Relaxed structures: ZrZnInAl

In ZrZnInAl, every In atom was replaced by Sn or Pb. Each began in the structure of ZrZnInAl, and the atoms and the lattice relaxed within its symmetry.

ZrZnInAl (Pmmm), relaxed in PBEsol (VASP):
{"group": "Pmmm", "cell": {"a": 4.109, "b": 4.145, "c": 4.225}, "sites": [["Al", "1f", 0.5, 0.5, 0], ["In", "1g", 0, 0.5, 0.5], ["Zn", "1d", 0.5, 0, 0.5], ["Zr", "1a", 0, 0, 0]]}

ZrZnInAl (Pmmm), relaxed in LDA (GPAW):
{"group": "Pmmm", "cell": {"a": 4.063, "b": 4.097, "c": 4.175}, "sites": [["Al", "1f", 0.5, 0.5, 0], ["In", "1g", 0, 0.5, 0.5], ["Zn", "1d", 0.5, 0, 0.5], ["Zr", "1a", 0, 0, 0]]}

ZrZnInAl (Pmmm), relaxed in MS-B86bl (VASP):
{"group": "Pmmm", "cell": {"a": 4.142, "b": 4.176, "c": 4.243}, "sites": [["Al", "1f", 0.5, 0.5, 0], ["In", "1g", 0, 0.5, 0.5], ["Zn", "1d", 0.5, 0, 0.5], ["Zr", "1a", 0, 0, 0]]}

ZrZnInAl (Pmmm), relaxed in HSE06 (VASP):
{"group": "Pmmm", "cell": {"a": 4.143, "b": 4.173, "c": 4.263}, "sites": [["Al", "1f", 0.5, 0.5, 0], ["In", "1g", 0, 0.5, 0.5], ["Zn", "1d", 0.5, 0, 0.5], ["Zr", "1a", 0, 0, 0]]}

ZrZnSnAl (Pmmm), relaxed in PBEsol (VASP):
{"group": "Pmmm", "cell": {"a": 4.087, "b": 4.096, "c": 4.37}, "sites": [["Al", "1f", 0.5, 0.5, 0], ["Sn", "1g", 0, 0.5, 0.5], ["Zn", "1d", 0.5, 0, 0.5], ["Zr", "1a", 0, 0, 0]]}

ZrZnSnAl (Pmmm), relaxed in LDA (SIESTA):
{"group": "Pmmm", "cell": {"a": 4.052, "b": 4.056, "c": 4.315}, "sites": [["Al", "1f", 0.5, 0.5, 0], ["Sn", "1g", 0, 0.5, 0.5], ["Zn", "1d", 0.5, 0, 0.5], ["Zr", "1a", 0, 0, 0]]}

ZrZnPbAl (Pmmm), unstable to distortion according to a learned potential, relaxed in LDA (GPAW):
{"group": "Pmmm", "cell": {"a": 4.1, "b": 4.107, "c": 4.418}, "sites": [["Al", "1f", 0.5, 0.5, 0], ["Pb", "1d", 0.5, 0, 0.5], ["Zn", "1g", 0, 0.5, 0.5], ["Zr", "1a", 0, 0, 0]]}

ZrZnPbAl (Pmmm), unstable to distortion according to a learned potential, relaxed in MS-B86bl (VASP):
{"group": "Pmmm", "cell": {"a": 4.184, "b": 4.188, "c": 4.468}, "sites": [["Al", "1f", 0.5, 0.5, 0], ["Pb", "1d", 0.5, 0, 0.5], ["Zn", "1g", 0, 0.5, 0.5], ["Zr", "1a", 0, 0, 0]]}

ZrZnPbAl (Pmmm), unstable to distortion according to a learned potential, relaxed in HSE06 (VASP):
{"group": "Pmmm", "cell": {"a": 4.169, "b": 4.182, "c": 4.517}, "sites": [["Al", "1f", 0.5, 0.5, 0], ["Pb", "1d", 0.5, 0, 0.5], ["Zn", "1g", 0, 0.5, 0.5], ["Zr", "1a", 0, 0, 0]]}
